Relaxed structures: Fe3O4

In Fe3O4, one Fe atom in 12 (site 1 of 3) was replaced by Al or Cd. All runs used one cell of 28 atoms, in which the atoms and the lattice relaxed.

Al substituting for Fe (site 1 of 3) in Fe3O4 (F-43m), 1 in 12, spin-polarized, relaxed in PBEsol:
28
Lattice="-4.1739 -4.17 0.022 -4.1378 4.1339 -0.0008 0.0211 0.0226 -8.3069" pbc="T T T"
Fe -5.189 -1.045 -7.259
O -3.144 -0.988 -7.299
O -5.125 0.994 -7.3
Fe -3.094 1.045 -7.277
O -1.056 1.076 -7.242
O -3.063 3.084 -7.247
Fe -2.052 -2.049 -6.174
Fe -5.194 -3.092 -5.203
Fe -7.231 -1.059 -5.204
O -5.211 -1.074 -5.164
O -3.054 1.078 -5.234
O -7.304 0.968 -5.131
O -5.121 3.151 -5.012
Fe -4.104 0.03 -4.131
O -0.991 0.87 -3.16
O -3.268 3.143 -3.159
O -2.983 -1.092 -3.068
Fe -7.251 1.022 -3.093
O -5.227 1.151 -3.07
Al -5.17 3.102 -3.119
Fe -2.088 2.049 -2.13
O -1.097 -1.096 -1.184
O -7.236 1.034 -1.059
Fe -3.136 -1.062 -1.014
O -5.16 -1.026 -1.027
Fe -5.199 0.999 -1.017
O -3.163 0.973 -1.002
Fe -0.016 -0.01 -0.05
